Monoclinic SrBa2Br5Cl from first principles

SrBa2Br5Cl was built from CaPb2Br6 (C2/m) by replacing 16.7% of the Br by Cl in an ordered pattern, then replacing Ca by Sr, then replacing Pb by Ba.

How was it computed?
Structure relaxed by r2SCAN in our DFT code. Also run on that structure: the hybrid HSE06 (VASP). Relaxed separately: PBEsol (our DFT code).

Computing times, on virtual CPUs of a shared AMD EPYC server
Method | k-points | One run
r2SCAN (our DFT code) | 6×3×6 | 1.9 min on 1 CPU
PBEsol (our DFT code) | 6×3×6 | 68 s on 1 CPU
MS1 (VASP) | 6×3×6 | not given
r2SCAN+rVV10 (our DFT code) | 6×3×6 | 77 s on 1 CPU
B1WC (VASP) | 3×2×3 | not given
HSE06 (VASP) | 3×2×3 | not given
One run is the wall time to compute the 9-atom cell from scratch, at fixed geometry with those k-points, plus any analysis of its bands, orbitals and charges, which differs between methods.

The cell's proportions changed by 51% as it relaxed. The formation energy's elemental references include the Br2 molecule.

Where are the atoms?
data_SrBa2Br5Cl
_symmetry_space_group_name_H-M 'Cm'
_symmetry_Int_Tables_number 8
_cell_length_a 17.709
_cell_length_b 5.344
_cell_length_c 7.57
_cell_angle_alpha 90
_cell_angle_beta 115.25
_cell_angle_gamma 90
loop_
_atom_site_label
_atom_site_fract_x
_atom_site_fract_y
_atom_site_fract_z
Sr1 0.9956 0 0.9897
Cl1 0.8378 0 0.5957
Br1 0.1628 0 0.4053
Br2 0.8372 0 0.0867
Br3 0.1629 0 0.9169
Br4 0.4997 0 0.2389
Br5 0.4999 0 0.7583
Ba1 0.6693 0 0.6644
Ba2 0.3347 0 0.344

What is known of its stability?
At 0 K, r2SCAN finds no imaginary vibration at the zone centre.

What does the calculation predict?
Property | r2SCAN | HSE06 | PBEsol
Band gap (eV) | 5.09 | 5.62 | 4.45
Formation energy (eV/atom) | −2.662 | n/a | −2.400
Volume per atom (Å³) | 36.00 | n/a | 34.34
Mean static permittivity | 7.9 | n/a | 8.3
Bulk modulus (GPa) | n/a | n/a | 30
Harmonic-mean electron mass (m_e) | n/a | n/a | 0.333

In r2SCAN the valence edge is mainly Br p.